Crystal record: BeZn3S3Te (P3m1)

BeZn3S3Te was modelled from HgZn3S3Te (P3m1; itself made from ZnS by substitution) by replacing Hg by Be.

We optimised the atoms and lattice with plane-wave r2SCAN in our DFT code, keeping the symmetry. We then ran G0W0@HSE06 (VASP) on the result. For comparison we relaxed it with PBEsol (our DFT code).

Computing times, on virtual CPUs of a shared Intel Xeon server
Method | k-points | One run
r2SCAN (our DFT code) | 7×7×2 | 81 s on 1 CPU
PBEsol (our DFT code) | 7×7×2 | 38 s on 1 CPU
r2SCAN+rVV10 (our DFT code) | 7×7×2 | 39 s on 1 CPU
r2SCAN0 (VASP) | 4×4×1 | not given
HSE06 (our DFT code) | 5×5×2 | 4 min on 1 CPU
G0W0@HSE06 (VASP) | 4×4×1 | not given
QSGW (VASP) | 3×3×1 | not given
One run is the wall time to compute the 8-atom cell from scratch, at fixed geometry with those k-points, plus any analysis of its bands, orbitals and charges, which differs between methods. Semilocal runs correct the energies, forces and stresses of HSE06 (our DFT code) for a coarse k-mesh, and a single run's time leaves them out.

The G0W0@HSE06 gap is rough, as its basis and k-mesh aren't fully converged. Spin-orbit coupling is left out of the properties listed below, though the crystal holds Te. The formation energy's elemental references include the S8 molecule.

Property | r2SCAN | G0W0@HSE06 | PBEsol
Band gap (eV) | 0.90 | 1.88 | 0.37
Formation energy (eV/atom) | −0.815 | n/a | −0.667
Volume per atom (Å³) | 20.43 | n/a | 19.99
Bulk modulus (GPa) | n/a | n/a | 70
Harmonic-mean electron mass (m_e) | 0.219 | n/a | 0.177
Harmonic-mean hole mass (m_e) | 0.32 | n/a | 0.28

In r2SCAN the gap is direct; the valence edge is mainly Te p; the conduction edge is mainly Zn s and S s. QSGW tends to overestimate gaps. The self-consistent QSGW in the program VASP gives a band gap of 2.08 eV.

At 0 K, r2SCAN finds no imaginary vibration at the zone centre.

The crystal is trigonal (P3m1). Its primitive cell in fractional coordinates:
a, b, c = 3.853, 3.853, 12.714 Å; α, β, γ = 90°, 90°, 120°
S 0.6667 0.3333 0.4621
S 0.3333 0.6667 0.6752
S 0.6667 0.3333 0.9193
Zn 0.3333 0.6667 0.98
Zn 0.6667 0.3333 0.2809
Zn 0.6667 0.3333 0.7361
Te 0.3333 0.6667 0.186
Be 0.3333 0.6667 0.5104

Be has 4 S at 2.10 to 2.31 Å.